Relaxed structures: ZrSiO4

In ZrSiO4, one Si atom in 4 was replaced by V, As or Se. All runs used one cell of 24 atoms, in which the atoms and the lattice relaxed.

V substituting for Si in ZrSiO4 (I41/a), 1 in 4, spin-polarized, relaxed in HSE06:
24
Lattice="-2.3907 -2.3967 -5.2427 2.3907 2.3967 -5.2427 4.7615 -4.7734 0" pbc="T T T"
O 3.601 -3.172 -9.657
O 1.186 -1.64 -9.68
V 2.376 -4.778 -7.812
O 1.624 -1.224 -7.051
O 3.165 -3.401 -7.017
O 0.795 -3.594 -6.083
O 5.509 -3.556 -6.053
O -0.805 -1.189 -6.083
O 4.024 -1.208 -6.053
Si 0.013 -4.791 -5.246
Si 4.738 -4.765 -5.246
Zr 2.38 -2.336 -5.239
Zr 2.391 2.346 -5.239
O 3.541 -3.988 -4.415
O 1.195 -0.746 -4.437
O 6.12 -3.164 -3.459
O 3.413 -1.599 -3.459
O 1.217 -3.145 -3.443
O -1.227 -1.639 -3.443
Zr 2.376 -4.778 -2.633
Si -0.005 -2.392 -2.623
Zr 2.386 0.005 -2.625
O 3.978 -3.759 -1.775
O 0.757 -1.162 -1.808

V substituting for Si in ZrSiO4 (I41/a), 1 in 4, spin-polarized, relaxed in PBEsol:
24
Lattice="-2.3946 -2.4044 -5.2296 2.3946 2.4044 -5.2296 4.7534 -4.773 0" pbc="T T T"
O 3.604 -3.174 -9.63
O 1.181 -1.638 -9.644
V 2.368 -4.782 -7.768
Si 2.386 0.009 -7.841
O 3.166 -3.394 -6.992
O 1.615 -1.228 -7.025
O 0.798 -3.599 -6.081
O -0.816 -1.192 -6.081
O 5.51 -3.552 -6.049
O 4.015 -1.203 -6.049
Si 0.007 -4.799 -5.237
Si 4.729 -4.765 -5.237
Zr 2.379 -2.338 -5.224
Zr 2.392 2.356 -5.224
O 3.526 -3.985 -4.401
O 1.196 -0.749 -4.414
O 6.109 -3.157 -3.457
O 3.416 -1.598 -3.457
O 1.215 -3.152 -3.445
O -1.233 -1.639 -3.445
Zr 2.368 -4.782 -2.632
Zr 2.386 0.009 -2.62
O 3.964 -3.765 -1.762
O 0.762 -1.159 -1.796

V substituting for Si in ZrSiO4 (I41/a), 1 in 4, spin-polarized, relaxed in r2SCAN:
24
Lattice="-2.3981 -2.4075 -5.2619 2.3981 2.4075 -5.2619 4.7642 -4.7829 0" pbc="T T T"
O 3.606 -3.176 -9.697
O 1.19 -1.648 -9.716
Si 2.39 0.008 -7.892
V 2.374 -4.791 -7.817
O 1.627 -1.224 -7.078
O 3.167 -3.397 -7.045
O 0.796 -3.613 -6.109
O 5.512 -3.564 -6.075
O -0.812 -1.186 -6.109
O 4.033 -1.203 -6.075
Si 0.009 -4.808 -5.268
Si 4.739 -4.773 -5.268
Zr 2.385 -2.338 -5.256
Zr 2.396 2.354 -5.256
O 1.192 -0.744 -4.455
O 3.541 -3.999 -4.435
O 1.213 -3.15 -3.456
O 6.127 -3.163 -3.471
O -1.229 -1.649 -3.456
O 3.418 -1.604 -3.471
Zr 2.374 -4.791 -2.65
Zr 2.39 0.008 -2.634
O 3.979 -3.777 -1.783
O 0.755 -1.168 -1.816

V substituting for Si in ZrSiO4 (I41/a), 1 in 4, spin-polarized, relaxed in r2SCAN+D3(BJ)-ATM:
24
Lattice="-2.3947 -2.4041 -5.2487 2.3947 2.4041 -5.2487 4.7576 -4.7763 0" pbc="T T T"
O 3.6 -3.172 -9.671
O 1.189 -1.646 -9.69
Si 2.387 0.008 -7.872
V 2.371 -4.784 -7.798
O 1.624 -1.221 -7.058
O 3.163 -3.392 -7.025
O 0.795 -3.609 -6.096
O 5.504 -3.559 -6.062
O -0.811 -1.183 -6.096
O 4.027 -1.201 -6.062
Si 0.009 -4.802 -5.255
Si 4.732 -4.766 -5.255
Zr 2.38 -2.335 -5.243
Zr 2.393 2.351 -5.243
O 3.536 -3.993 -4.422
O 1.19 -0.742 -4.441
O 6.119 -3.158 -3.464
O 1.211 -3.146 -3.45
O -1.227 -1.646 -3.45
O 3.413 -1.602 -3.464
Zr 2.371 -4.784 -2.643
Zr 2.387 0.008 -2.627
O 3.974 -3.772 -1.776
O 0.755 -1.167 -1.81

As substituting for Si in ZrSiO4 (I41/a), 1 in 4, spin-polarized, relaxed in HSE06:
24
Lattice="-2.3969 -2.3391 -5.2433 2.3969 2.3391 -5.2433 4.915 -4.7991 0" pbc="T T T"
O 3.719 -3.207 -9.67
O 1.26 -1.657 -9.674
O 4.046 -5.562 -8.664
Zr 4.885 -2.43 -7.859
Zr 0.03 -2.369 -7.825
O 3.215 -3.519 -7.06
O 1.684 -1.232 -7.025
O 5.638 -3.561 -6.04
O 0.827 -3.528 -6.038
O 4.131 -1.299 -6.04
O -0.766 -1.211 -6.038
Si 0.093 -4.754 -5.226
Si 4.882 -4.784 -5.226
Zr -2.332 -2.396 -5.245
Zr 2.393 -2.343 -5.245
O 3.654 -3.992 -4.427
O 1.198 -0.742 -4.43
O 1.254 -3.166 -3.426
O -1.193 -1.573 -3.426
O 3.326 -1.636 -3.421
As 4.885 -2.43 -2.832
Si 0.03 -2.369 -2.644
O 4.158 -3.68 -1.817
O 0.774 -1.168 -1.782

As substituting for Si in ZrSiO4 (I41/a), 1 in 4, spin-polarized, relaxed in PBEsol:
24
Lattice="-2.3985 -2.3439 -5.231 2.3985 2.3439 -5.231 4.9194 -4.8103 0" pbc="T T T"
Si 2.488 -2.42 -10.442
O 3.707 -3.232 -9.626
O 1.256 -1.647 -9.642
Zr 0.031 -2.375 -7.815
Zr 4.889 -2.436 -7.832
O 3.237 -3.508 -7.009
O 1.676 -1.236 -7.01
O 5.655 -3.572 -6.035
O 0.834 -3.542 -6.04
O 4.122 -1.299 -6.035
O -0.773 -1.207 -6.04
Si 4.891 -4.795 -5.211
Zr 2.398 -2.354 -5.241
O 3.672 -3.983 -4.395
O 1.203 -0.758 -4.411
O 1.263 -3.182 -3.43
O 6.438 -3.239 -3.438
O -1.202 -1.567 -3.43
O 3.34 -1.632 -3.438
As 4.889 -2.436 -2.808
Si 0.031 -2.375 -2.648
O 4.142 -3.708 -1.778
O 0.784 -1.169 -1.779
Zr 0.061 -0.051 -0.01

As substituting for Si in ZrSiO4 (I41/a), 1 in 4, spin-polarized, relaxed in r2SCAN:
24
Lattice="-2.4038 -2.3451 -5.2619 2.4038 2.3451 -5.2619 4.9269 -4.8091 0" pbc="T T T"
O 3.726 -3.213 -9.708
O 1.264 -1.666 -9.708
O 4.06 -5.569 -8.693
Zr 0.03 -2.375 -7.852
Zr 4.897 -2.434 -7.888
O 3.221 -3.524 -7.085
O 1.689 -1.232 -7.05
O 5.651 -3.569 -6.062
O 0.826 -3.539 -6.059
O 4.143 -1.3 -6.062
O -0.766 -1.21 -6.059
Zr -2.337 -2.402 -5.265
Zr 2.396 -2.348 -5.265
Si 0.092 -4.767 -5.246
Si 4.895 -4.791 -5.246
O 3.664 -4.001 -4.446
O 1.199 -0.739 -4.446
O 1.252 -3.171 -3.437
O -1.193 -1.578 -3.437
O 3.33 -1.644 -3.431
As 4.897 -2.434 -2.843
Si 0.03 -2.375 -2.65
O 4.17 -3.689 -1.823
O 0.775 -1.173 -1.788

As substituting for Si in ZrSiO4 (I41/a), 1 in 4, spin-polarized, relaxed in r2SCAN+D3(BJ)-ATM:
24
Lattice="-2.4005 -2.3416 -5.2491 2.4005 2.3416 -5.2491 4.9201 -4.802 0" pbc="T T T"
O 3.722 -3.207 -9.683
O 1.262 -1.664 -9.682
O 4.054 -5.559 -8.671
Zr 4.89 -2.431 -7.869
Zr 0.03 -2.371 -7.833
O 3.215 -3.519 -7.065
O 1.686 -1.229 -7.031
O 5.643 -3.563 -6.049
O 0.824 -3.534 -6.046
O 4.137 -1.298 -6.049
O -0.764 -1.208 -6.046
Zr -2.334 -2.397 -5.253
Zr 2.393 -2.345 -5.253
Si 0.091 -4.76 -5.233
Si 4.888 -4.785 -5.233
O 3.658 -3.996 -4.434
O 1.198 -0.737 -4.433
O 1.25 -3.167 -3.431
O -1.191 -1.575 -3.431
O 3.326 -1.644 -3.422
As 4.89 -2.431 -2.835
Si 0.03 -2.371 -2.645
O 4.165 -3.684 -1.816
O 0.774 -1.172 -1.782

Se substituting for Si in ZrSiO4 (I41/a), 1 in 4, relaxed in HSE06:
24
Lattice="-2.4139 -2.3172 -5.24 2.4139 2.3172 -5.24 4.9982 -4.8041 0" pbc="T T T"
Zr 0.105 -0.101 -10.452
O 3.826 -3.212 -9.701
O 1.319 -1.692 -9.655
O -0.74 -0.736 -8.604
Zr 0.043 -2.36 -7.78
O 3.227 -3.57 -7.133
O 1.719 -1.227 -6.987
O 5.698 -3.553 -6.031
O 0.859 -3.496 -6.008
O 4.213 -1.336 -6.031
O -0.774 -1.223 -6.008
Si 4.936 -4.781 -5.22
Si 0.147 -4.742 -5.22
Zr 2.394 -2.301 -5.212
O 3.672 -3.994 -4.461
O 1.18 -0.71 -4.415
O 1.249 -3.182 -3.414
O 3.239 -1.667 -3.364
O -1.163 -1.537 -3.414
Se 4.956 -2.445 -2.981
Zr 2.542 -4.762 -2.635
Si 0.043 -2.36 -2.632
O 4.271 -3.636 -1.893
O 0.78 -1.175 -1.747

Se substituting for Si in ZrSiO4 (I41/a), 1 in 4, relaxed in PBEsol:
24
Lattice="-2.4145 -2.3166 -5.2203 2.4145 2.3166 -5.2203 5.0149 -4.8191 0" pbc="T T T"
O 3.817 -3.238 -9.641
O 1.315 -1.677 -9.609
O -0.749 -0.738 -8.598
Zr 4.968 -2.456 -7.829
Zr 0.046 -2.363 -7.768
O 3.259 -3.553 -7.052
O 1.715 -1.231 -6.967
O 5.727 -3.568 -6.012
O 0.867 -3.508 -6.005
O 4.21 -1.344 -6.012
O -0.774 -1.218 -6.005
Si 4.963 -4.801 -5.193
Si 0.145 -4.744 -5.193
Zr -2.318 -2.403 -5.214
Zr 2.411 -2.323 -5.214
O 3.705 -3.99 -4.42
O 1.192 -0.733 -4.389
O 1.265 -3.201 -3.417
O 3.257 -1.671 -3.377
O -1.172 -1.525 -3.417
Se 4.968 -2.456 -2.95
Si 0.046 -2.363 -2.645
O 4.263 -3.675 -1.832
O 0.793 -1.178 -1.747

Se substituting for Si in ZrSiO4 (I41/a), 1 in 4, relaxed in r2SCAN:
24
Lattice="-2.4227 -2.3237 -5.2569 2.4227 2.3237 -5.2569 5.0122 -4.8131 0" pbc="T T T"
Zr 0.106 -0.097 -10.493
O 3.83 -3.218 -9.732
O 1.323 -1.699 -9.688
O -0.737 -0.732 -8.635
Zr 0.042 -2.365 -7.809
O 3.238 -3.567 -7.14
O 1.724 -1.227 -7.013
O 5.715 -3.56 -6.052
O 4.226 -1.336 -6.052
O 0.857 -3.51 -6.031
O -0.774 -1.22 -6.031
Si 0.143 -4.755 -5.239
Si 4.953 -4.788 -5.239
Zr 2.4 -2.31 -5.236
O 3.688 -4.002 -4.475
O 1.183 -0.708 -4.431
O 1.247 -3.188 -3.425
O 3.243 -1.675 -3.379
O -1.164 -1.542 -3.425
Se 4.971 -2.448 -2.979
Zr 2.548 -4.772 -2.642
Si 0.042 -2.365 -2.641
O 4.281 -3.653 -1.883
O 0.783 -1.18 -1.756

Se substituting for Si in ZrSiO4 (I41/a), 1 in 4, relaxed in r2SCAN+D3(BJ)-ATM:
24
Lattice="-2.4195 -2.3197 -5.2417 2.4195 2.3197 -5.2417 5.0062 -4.8057 0" pbc="T T T"
Zr 0.105 -0.094 -10.464
O 3.827 -3.212 -9.704
O 1.32 -1.698 -9.656
O -0.736 -0.725 -8.608
Zr 0.042 -2.361 -7.788
O 3.231 -3.559 -7.117
O 1.721 -1.223 -6.991
O 5.708 -3.554 -6.036
O 0.854 -3.504 -6.015
O 4.221 -1.335 -6.036
O -0.771 -1.218 -6.015
Si 4.948 -4.781 -5.223
Si 0.142 -4.747 -5.223
Zr 2.398 -2.309 -5.222
O 3.683 -3.996 -4.462
O 1.183 -0.705 -4.414
O 1.245 -3.185 -3.419
O 3.239 -1.678 -3.366
O -1.161 -1.538 -3.419
Se 4.964 -2.444 -2.972
Zr 2.545 -4.764 -2.634
Si 0.042 -2.361 -2.635
O 4.278 -3.649 -1.875
O 0.783 -1.18 -1.749
